Computed properties of TaVSe5 (P2/m)

This crystal was derived from TaNbO5 (P2/m; itself made from Ta2O5 by substitution) by replacing Nb by V, then replacing O by Se.

Method
Structure relaxed by PBEsol in our DFT code. Also run on that structure: SCAN (VASP).

Computing times, on virtual CPUs of a shared Intel Xeon (Granite Rapids) server
Method | k-points | One run
PBEsol (our DFT code) | 7×7×2 | 2.2 min on 6 CPUs
SCAN (VASP) | 7×7×2 | not given
HSEsol (our DFT code) | 4×4×1 | 4.3 min on 8 CPUs
One run is the wall time to compute the 14-atom cell from scratch, at fixed geometry with those k-points, plus any analysis of its bands, orbitals and charges, which differs between methods.

An atom moved by 1.7 Å as the cell relaxed, so its bonds may not be those that it was built with. The cell's proportions changed by 29% as it relaxed. A machine-learned potential finds that this structure, once disturbed, distorts and gains at least 239 meV per atom. The density of states is a broadened average over interpolated bands, and can be 20% or more from the value at the Fermi level itself. The spins were started parallel, and another order may lie lower.

Properties
Property | PBEsol | SCAN
Formation energy (eV/atom) | −0.324 | n/a
Spin moment per atom (μB) | 0.09 | 0.10
Volume per atom (Å³) | 23.46 | n/a
Density of states within 0.4 eV of E_F (states/eV per atom) | 0.55 | 0.43

It has no band gap in PBEsol, and the states at the Fermi level are mainly Se p and V d. Local-orbital PBE in the program CP2K has no result, as it didn't converge within the allowed steps.

Structure
Monoclinic, P2/m (No. 10), with a = 4.901 Å, b = 4.318 Å, c = 15.516 Å, β = 90.6°
Se 2n (0.110, 1/2, 0.6038), 2m (0.237, 0, 0.3079), 1g (1/2, 0, 1/2), 2n (0.039, 1/2, 0.0987), 2m (0.719, 0, 0.2046), 1d (1/2, 0, 0)
V 2m (0.300, 0, 0.6344)
Ta 2m (0.253, 0, 0.1389)